Relaxed structures: Ag3PTe2S2

In Ag3PTe2S2, every Ag atom was replaced by Li, Cu or Au. Each began in the structure of Ag3PTe2S2, and the atoms and the lattice relaxed within its symmetry.

Ag3PTe2S2 (Pc), relaxed in PBEsol (VASP):
{"group": "Pc", "cell": {"a": 6.667, "b": 7.07, "c": 10.689, "beta": 127.09}, "sites": [["Ag", "2a", 0.2732, 0.3526, 0.2651], ["Ag", "2a", 0.7187, 0.2941, 0.7875], ["Ag", "2a", 0.9157, 0.0875, 0.4323], ["P", "2a", 0.4477, 0.191, 0.9866], ["S", "2a", 0.1657, 0.2046, 0.0161], ["S", "2a", 0.3362, 0.2977, 0.7752], ["Te", "2a", 0.6084, 0.1384, 0.517], ["Te", "2a", 0.8199, 0.3552, 0.2201]]}

Au3PTe2S2 (Pc), held on the lattice of Ag3PTe2S2, relaxed in PBEsol (VASP):
{"group": "Pc", "cell": {"a": 6.669, "b": 7.074, "c": 10.68, "beta": 127.1}, "sites": [["Au", "2a", 0.24, 0.2449, 0.2731], ["Au", "2a", 0.5442, 0.221, 0.7042], ["Au", "2a", 0.9878, 0.0514, 0.3989], ["P", "2a", 0.4827, 0.2185, 0.0132], ["S", "2a", 0.1762, 0.2379, 0.022], ["S", "2a", 0.3498, 0.3472, 0.805], ["Te", "2a", 0.6599, 0.1031, 0.5259], ["Te", "2a", 0.8448, 0.3784, 0.2576]]}
